Li4CdN2 (R-3m)

This crystal was modelled from Li4ZnN2 (R-3m) by replacing Zn by Cd.

Method
The geometry is from r2SCAN (VASP, 520 eV cutoff) under symmetry constraints. Single-point runs followed with the hybrid HSE06 (Quantum ESPRESSO). Values from PBEsol (VASP) follow a separate relaxation.

Computing times, on virtual CPUs of a shared AMD EPYC server
Method | k-points | One run
r2SCAN (VASP) | 8×8×8 | not given
PBEsol (VASP) | 8×8×8 | not given
r2SCAN+D3(BJ) (GPAW) | 8×8×8 | 6.4 min on 8 CPUs
HSE06 (Quantum ESPRESSO) | 4×4×4 | not given
One run is the wall time to compute the 7-atom cell from scratch, at fixed geometry with those k-points, plus any analysis of its bands, orbitals and charges, which differs between methods.

For the thermal conductivity, force constants were fitted to randomly displaced supercells, with k-meshes of their own, for the phonons' Boltzmann equation with three-phonon, four-phonon and isotope scattering. The crystal is perfect, ordered and at its 0 K volume, and conduction and scattering by electrons are left out. With r2SCAN or PBEsol, half of about 90 measured crystals came within a fifth and nine in ten within a factor of 2, not counting the softest and most anharmonic, for which no value is given. Heat that tunnels between modes is added, by Wigner's formula. Where no program gave Born charges under r2SCAN, PBEsol's were used, which in eleven tests changed a value by up to 4%. A learned potential lacks long-range dipole forces, and is typically 10 to 25% from DFT.

Structure
The crystal is trigonal (R-3m). Its primitive cell in extended XYZ format, in Å:
7
Lattice="3.595 0 0 -1.7975 -3.1134 0 0 2.0756 -6.8475" pbc="T T T"
Li 1.798 -1.038 -2.742
Li 0 0 -4.105
Li 1.798 1.038 -4.959
Li 0 -2.076 -1.889
N 1.798 -1.038 -4.766
N 0 0 -2.081
Cd 0 0 0

Properties
Property | r2SCAN | HSE06 | PBEsol
Band gap (eV) | 0.90 | 1.42 | 0.59
Formation energy (eV/atom) | −0.392 | n/a | −0.327
Volume per atom (Å³) | 10.95 | n/a | 10.90
Mean lattice thermal conductivity at 300 K (W/(m K)) | 6.21 | n/a | 5.84

In r2SCAN the gap is indirect; the valence edge is mainly N p; the conduction edge is mainly N p and Cd p.

Stability
At 0 K, PBEsol finds no imaginary vibration at the zone centre.